Relaxed structures: SrPtGe3

A uniaxial stress strained SrPtGe3 along [001]. Positive strain is tensile. The atoms and the rest of the lattice relaxed, so that the only stress is the imposed one.

SrPtGe3 (I4mm), relaxed in WC (GPAW):
{"group": "I4mm", "cell": {"a": 4.495, "c": 10.095}, "sites": [["Ge", "2a", 0, 0, 0.5963], ["Ge", "4b", 0, 0.5, 0.2423], ["Pt", "2a", 0, 0, 0.3523], ["Sr", "2a", 0, 0, 0.9978]]}

SrPtGe3 (I4mm), relaxed in BEEF-vdW (VASP):
{"group": "I4mm", "cell": {"a": 4.585, "c": 10.261}, "sites": [["Ge", "2a", 0, 0, 0.5979], ["Ge", "4b", 0, 0.5, 0.2419], ["Pt", "2a", 0, 0, 0.3528], ["Sr", "2a", 0, 0, 0.9964]]}

SrPtGe3 (I4mm), relaxed in r2SCAN+SOC (our DFT code):
{"group": "I4mm", "cell": {"a": 4.512, "c": 10.101}, "sites": [["Ge", "2a", 0, 0, 0.5962], ["Ge", "4b", 0, 0.5, 0.2426], ["Pt", "2a", 0, 0, 0.3513], ["Sr", "2a", 0, 0, 0.9981]]}

SrPtGe3 (I4mm), relaxed in HSE06 (our DFT code):
{"group": "I4mm", "cell": {"a": 4.493, "c": 10.177}, "sites": [["Ge", "2a", 0, 0, 0.5954], ["Ge", "4b", 0, 0.5, 0.2424], ["Pt", "2a", 0, 0, 0.3522], ["Sr", "2a", 0, 0, 0.9985]]}

SrPtGe3 (I4mm), +1.2% uniaxial strain along [001], relaxed in r2SCAN (our DFT code):
{"group": "I4mm", "cell": {"a": 4.495, "c": 10.231}, "sites": [["Ge", "2a", 0, 0, 0.5954], ["Ge", "4b", 0, 0.5, 0.2424], ["Pt", "2a", 0, 0, 0.3522], ["Sr", "2a", 0, 0, 0.9985]]}

SrPtGe3 (I4mm), +1.2% uniaxial strain along [001], relaxed in PBEsol (our DFT code):
{"group": "I4mm", "cell": {"a": 4.464, "c": 10.187}, "sites": [["Ge", "2a", 0, 0, 0.595], ["Ge", "4b", 0, 0.5, 0.2421], ["Pt", "2a", 0, 0, 0.353], ["Sr", "2a", 0, 0, 0.9987]]}

SrPtGe3 (I4mm), +1.2% uniaxial strain along [001], relaxed in WC (GPAW):
{"group": "I4mm", "cell": {"a": 4.476, "c": 10.217}, "sites": [["Ge", "2a", 0, 0, 0.5951], ["Ge", "4b", 0, 0.5, 0.2422], ["Pt", "2a", 0, 0, 0.3532], ["Sr", "2a", 0, 0, 0.9983]]}

SrPtGe3 (I4mm), +1.2% uniaxial strain along [001], relaxed in r2SCAN+SOC (our DFT code):
{"group": "I4mm", "cell": {"a": 4.493, "c": 10.222}, "sites": [["Ge", "2a", 0, 0, 0.595], ["Ge", "4b", 0, 0.5, 0.2426], ["Pt", "2a", 0, 0, 0.3521], ["Sr", "2a", 0, 0, 0.9987]]}

SrPtGe3 (I4mm), +1.2% uniaxial strain along [001], relaxed in HSE06 (our DFT code):
{"group": "I4mm", "cell": {"a": 4.473, "c": 10.305}, "sites": [["Ge", "2a", 0, 0, 0.5943], ["Ge", "4b", 0, 0.5, 0.2423], ["Pt", "2a", 0, 0, 0.3531], ["Sr", "2a", 0, 0, 0.999]]}

SrPtGe3 (I4mm), +2.4% uniaxial strain along [001], relaxed in r2SCAN (our DFT code):
{"group": "I4mm", "cell": {"a": 4.476, "c": 10.353}, "sites": [["Ge", "2a", 0, 0, 0.5942], ["Ge", "4b", 0, 0.5, 0.2424], ["Pt", "2a", 0, 0, 0.353], ["Sr", "2a", 0, 0, 0.9989]]}

SrPtGe3 (I4mm), +2.4% uniaxial strain along [001], relaxed in PBEsol (our DFT code):
{"group": "I4mm", "cell": {"a": 4.444, "c": 10.308}, "sites": [["Ge", "2a", 0, 0, 0.5938], ["Ge", "4b", 0, 0.5, 0.242], ["Pt", "2a", 0, 0, 0.3539], ["Sr", "2a", 0, 0, 0.9992]]}

SrPtGe3 (I4mm), +2.4% uniaxial strain along [001], relaxed in WC (GPAW):
{"group": "I4mm", "cell": {"a": 4.458, "c": 10.338}, "sites": [["Ge", "2a", 0, 0, 0.5941], ["Ge", "4b", 0, 0.5, 0.2421], ["Pt", "2a", 0, 0, 0.354], ["Sr", "2a", 0, 0, 0.9987]]}

SrPtGe3 (I4mm), +2.4% uniaxial strain along [001], relaxed in r2SCAN+SOC (our DFT code):
{"group": "I4mm", "cell": {"a": 4.475, "c": 10.343}, "sites": [["Ge", "2a", 0, 0, 0.5939], ["Ge", "4b", 0, 0.5, 0.2425], ["Pt", "2a", 0, 0, 0.3529], ["Sr", "2a", 0, 0, 0.999]]}

SrPtGe3 (I4mm), +2.4% uniaxial strain along [001], relaxed in HSE06 (our DFT code):
{"group": "I4mm", "cell": {"a": 4.453, "c": 10.427}, "sites": [["Ge", "2a", 0, 0, 0.5933], ["Ge", "4b", 0, 0.5, 0.2421], ["Pt", "2a", 0, 0, 0.354], ["Sr", "2a", 0, 0, 0.9993]]}

SrPtGe3 (I4mm), +3.6% uniaxial strain along [001], relaxed in r2SCAN (our DFT code):
{"group": "I4mm", "cell": {"a": 4.459, "c": 10.474}, "sites": [["Ge", "2a", 0, 0, 0.5933], ["Ge", "4b", 0, 0.5, 0.2423], ["Pt", "2a", 0, 0, 0.3539], ["Sr", "2a", 0, 0, 0.999]]}

SrPtGe3 (I4mm), +3.6% uniaxial strain along [001], relaxed in PBEsol (our DFT code):
{"group": "I4mm", "cell": {"a": 4.427, "c": 10.429}, "sites": [["Ge", "2a", 0, 0, 0.5928], ["Ge", "4b", 0, 0.5, 0.242], ["Pt", "2a", 0, 0, 0.3548], ["Sr", "2a", 0, 0, 0.9993]]}

SrPtGe3 (I4mm), +3.6% uniaxial strain along [001], relaxed in WC (GPAW):
{"group": "I4mm", "cell": {"a": 4.44, "c": 10.459}, "sites": [["Ge", "2a", 0, 0, 0.5931], ["Ge", "4b", 0, 0.5, 0.242], ["Pt", "2a", 0, 0, 0.355], ["Sr", "2a", 0, 0, 0.9988]]}

SrPtGe3 (I4mm), +3.6% uniaxial strain along [001], relaxed in BEEF-vdW (VASP):
{"group": "I4mm", "cell": {"a": 4.528, "c": 10.629}, "sites": [["Ge", "2a", 0, 0, 0.5945], ["Ge", "4b", 0, 0.5, 0.2417], ["Pt", "2a", 0, 0, 0.3556], ["Sr", "2a", 0, 0, 0.9974]]}

SrPtGe3 (I4mm), +3.6% uniaxial strain along [001], relaxed in r2SCAN+SOC (our DFT code):
{"group": "I4mm", "cell": {"a": 4.459, "c": 10.464}, "sites": [["Ge", "2a", 0, 0, 0.593], ["Ge", "4b", 0, 0.5, 0.2425], ["Pt", "2a", 0, 0, 0.3538], ["Sr", "2a", 0, 0, 0.9991]]}

SrPtGe3 (I4mm), +3.6% uniaxial strain along [001], relaxed in HSE06 (our DFT code):
{"group": "I4mm", "cell": {"a": 4.437, "c": 10.549}, "sites": [["Ge", "2a", 0, 0, 0.5926], ["Ge", "4b", 0, 0.5, 0.2421], ["Pt", "2a", 0, 0, 0.355], ["Sr", "2a", 0, 0, 0.9991]]}

SrPtGe3 (I4mm), +3.6% uniaxial strain along [001], other dimensions held, relaxed in r2SCAN (our DFT code):
{"group": "I4mm", "cell": {"a": 4.515, "c": 10.474}, "sites": [["Ge", "2a", 0, 0, 0.5936], ["Ge", "4b", 0, 0.5, 0.2428], ["Pt", "2a", 0, 0, 0.3524], ["Sr", "2a", 0, 0, 0.9992]]}

SrPtGe3 (I4mm), +3.6% uniaxial strain along [001], other dimensions held, relaxed in PBEsol (our DFT code):
{"group": "I4mm", "cell": {"a": 4.484, "c": 10.429}, "sites": [["Ge", "2a", 0, 0, 0.593], ["Ge", "4b", 0, 0.5, 0.2425], ["Pt", "2a", 0, 0, 0.3533], ["Sr", "2a", 0, 0, 0.9994]]}

SrPtGe3 (I4mm), +3.6% uniaxial strain along [001], other dimensions held, relaxed in WC (GPAW):
{"group": "I4mm", "cell": {"a": 4.495, "c": 10.459}, "sites": [["Ge", "2a", 0, 0, 0.5934], ["Ge", "4b", 0, 0.5, 0.2425], ["Pt", "2a", 0, 0, 0.3535], ["Sr", "2a", 0, 0, 0.9989]]}

SrPtGe3 (I4mm), +3.6% uniaxial strain along [001], other dimensions held, relaxed in r2SCAN+SOC (our DFT code):
{"group": "I4mm", "cell": {"a": 4.512, "c": 10.464}, "sites": [["Ge", "2a", 0, 0, 0.5932], ["Ge", "4b", 0, 0.5, 0.243], ["Pt", "2a", 0, 0, 0.3524], ["Sr", "2a", 0, 0, 0.9994]]}

SrPtGe3 (I4mm), +3.6% uniaxial strain along [001], other dimensions held, relaxed in HSE06 (our DFT code):
{"group": "I4mm", "cell": {"a": 4.491, "c": 10.549}, "sites": [["Ge", "2a", 0, 0, 0.5929], ["Ge", "4b", 0, 0.5, 0.2426], ["Pt", "2a", 0, 0, 0.3534], ["Sr", "2a", 0, 0, 0.9994]]}
